Relaxed structures: CoAl

The amount of Hf in CoAl was varied, by putting it in place of one Al atom in cells of 54, 32 and 16 atoms. In each cell the atoms and the lattice relaxed.

Hf substituting for Al in CoAl (Pm-3m), 3.7% Hf, relaxed in r2SCAN (our DFT code):
{"group": "Pm-3m", "cell": {"a": 8.512}, "sites": [["Al", "6e", 0, 0, 0.3376], ["Al", "8g", 0.3347, 0.3347, 0.3347], ["Al", "12i", 0, 0.3339, 0.3339], ["Co", "1b", 0.5, 0.5, 0.5], ["Co", "6f", 0.1666, 0.5, 0.5], ["Co", "8g", 0.1705, 0.1705, 0.1705], ["Co", "12j", 0.1677, 0.1677, 0.5], ["Hf", "1a", 0, 0, 0]]}

Hf substituting for Al in CoAl (Pm-3m), 3.7% Hf, relaxed in PBEsol (our DFT code):
{"group": "Pm-3m", "cell": {"a": 8.508}, "sites": [["Al", "6e", 0, 0, 0.337], ["Al", "8g", 0.3348, 0.3348, 0.3348], ["Al", "12i", 0, 0.3339, 0.3339], ["Co", "1b", 0.5, 0.5, 0.5], ["Co", "6f", 0.1664, 0.5, 0.5], ["Co", "8g", 0.1706, 0.1706, 0.1706], ["Co", "12j", 0.1676, 0.1676, 0.5], ["Hf", "1a", 0, 0, 0]]}

Hf substituting for Al in CoAl (Pm-3m), 3.7% Hf, relaxed in r2SCAN+rVV10 (our DFT code):
{"group": "Pm-3m", "cell": {"a": 8.494}, "sites": [["Al", "6e", 0, 0, 0.3376], ["Al", "8g", 0.3347, 0.3347, 0.3347], ["Al", "12i", 0, 0.3339, 0.3339], ["Co", "1b", 0.5, 0.5, 0.5], ["Co", "6f", 0.1666, 0.5, 0.5], ["Co", "8g", 0.1705, 0.1705, 0.1705], ["Co", "12j", 0.1677, 0.1677, 0.5], ["Hf", "1a", 0, 0, 0]]}

Hf substituting for Al in CoAl (Pm-3m), 3.7% Hf, relaxed in HSE06 (our DFT code):
{"group": "Pm-3m", "cell": {"a": 8.473}, "sites": [["Al", "6e", 0, 0, 0.3382], ["Al", "8g", 0.3346, 0.3346, 0.3346], ["Al", "12i", 0, 0.3339, 0.3339], ["Co", "1b", 0.5, 0.5, 0.5], ["Co", "6f", 0.1668, 0.5, 0.5], ["Co", "8g", 0.1704, 0.1704, 0.1704], ["Co", "12j", 0.1678, 0.1678, 0.5], ["Hf", "1a", 0, 0, 0]]}

Hf substituting for Al in CoAl (Pm-3m), 6.25% Hf, relaxed in r2SCAN (our DFT code):
{"group": "Fm-3m", "cell": {"a": 11.387}, "sites": [["Al", "4b", 0, 0, 0.5], ["Al", "8c", 0.25, 0.25, 0.25], ["Al", "24d", 0, 0.25, 0.25], ["Al", "24e", 0, 0, 0.2535], ["Co", "32f", 0.1252, 0.1252, 0.3748], ["Co", "32f", 0.1275, 0.1275, 0.1275], ["Hf", "4a", 0, 0, 0]]}

Hf substituting for Al in CoAl (Pm-3m), 6.25% Hf, relaxed in PBEsol (our DFT code):
{"group": "Fm-3m", "cell": {"a": 11.38}, "sites": [["Al", "4b", 0, 0, 0.5], ["Al", "8c", 0.25, 0.25, 0.25], ["Al", "24d", 0, 0.25, 0.25], ["Al", "24e", 0, 0, 0.2531], ["Co", "32f", 0.1251, 0.1251, 0.3749], ["Co", "32f", 0.1275, 0.1275, 0.1275], ["Hf", "4a", 0, 0, 0]]}

Hf substituting for Al in CoAl (Pm-3m), 6.25% Hf, relaxed in r2SCAN+rVV10 (our DFT code):
{"group": "Fm-3m", "cell": {"a": 11.363}, "sites": [["Al", "4b", 0, 0, 0.5], ["Al", "8c", 0.25, 0.25, 0.25], ["Al", "24d", 0, 0.25, 0.25], ["Al", "24e", 0, 0, 0.2535], ["Co", "32f", 0.1252, 0.1252, 0.3748], ["Co", "32f", 0.1274, 0.1274, 0.1274], ["Hf", "4a", 0, 0, 0]]}

Hf substituting for Al in CoAl (Pm-3m), 6.25% Hf, relaxed in HSE06 (our DFT code):
{"group": "Fm-3m", "cell": {"a": 11.337}, "sites": [["Al", "4b", 0, 0, 0.5], ["Al", "8c", 0.25, 0.25, 0.25], ["Al", "24d", 0, 0.25, 0.25], ["Al", "24e", 0, 0, 0.254], ["Co", "32f", 0.1253, 0.1253, 0.3747], ["Co", "32f", 0.1274, 0.1274, 0.1274], ["Hf", "4a", 0, 0, 0]]}

Hf substituting for Al in CoAl (Pm-3m), 12.5% Hf, spin-polarized, relaxed in r2SCAN (our DFT code):
{"group": "Pm-3m", "cell": {"a": 5.748}, "sites": [["Al", "1b", 0.5, 0.5, 0.5], ["Al", "3c", 0, 0.5, 0.5], ["Al", "3d", 0, 0, 0.5], ["Co", "8g", 0.2552, 0.2552, 0.2552], ["Hf", "1a", 0, 0, 0]]}

Hf substituting for Al in CoAl (Pm-3m), 12.5% Hf, spin-polarized, relaxed in PBEsol (our DFT code):
{"group": "Pm-3m", "cell": {"a": 5.734}, "sites": [["Al", "1b", 0.5, 0.5, 0.5], ["Al", "3c", 0, 0.5, 0.5], ["Al", "3d", 0, 0, 0.5], ["Co", "8g", 0.2552, 0.2552, 0.2552], ["Hf", "1a", 0, 0, 0]]}

Hf substituting for Al in CoAl (Pm-3m), 12.5% Hf, spin-polarized, relaxed in LDA (GPAW) (doubtful):
{"group": "Pm-3m", "cell": {"a": 5.685}, "sites": [["Al", "1b", 0.5, 0.5, 0.5], ["Al", "3c", 0, 0.5, 0.5], ["Al", "3d", 0, 0, 0.5], ["Co", "8g", 0.2551, 0.2551, 0.2551], ["Hf", "1a", 0, 0, 0]]}

Hf substituting for Al in CoAl (Pm-3m), 12.5% Hf, spin-polarized, relaxed in r2SCAN+rVV10 (our DFT code):
{"group": "Pm-3m", "cell": {"a": 5.735}, "sites": [["Al", "1b", 0.5, 0.5, 0.5], ["Al", "3c", 0, 0.5, 0.5], ["Al", "3d", 0, 0, 0.5], ["Co", "8g", 0.2552, 0.2552, 0.2552], ["Hf", "1a", 0, 0, 0]]}

Hf substituting for Al in CoAl (Pm-3m), 12.5% Hf, spin-polarized, relaxed in HSE06 (our DFT code) (doubtful):
{"group": "Pm-3m", "cell": {"a": 5.78}, "sites": [["Al", "1b", 0.5, 0.5, 0.5], ["Al", "3c", 0, 0.5, 0.5], ["Al", "3d", 0, 0, 0.5], ["Co", "8g", 0.2553, 0.2553, 0.2553], ["Hf", "1a", 0, 0, 0]]}
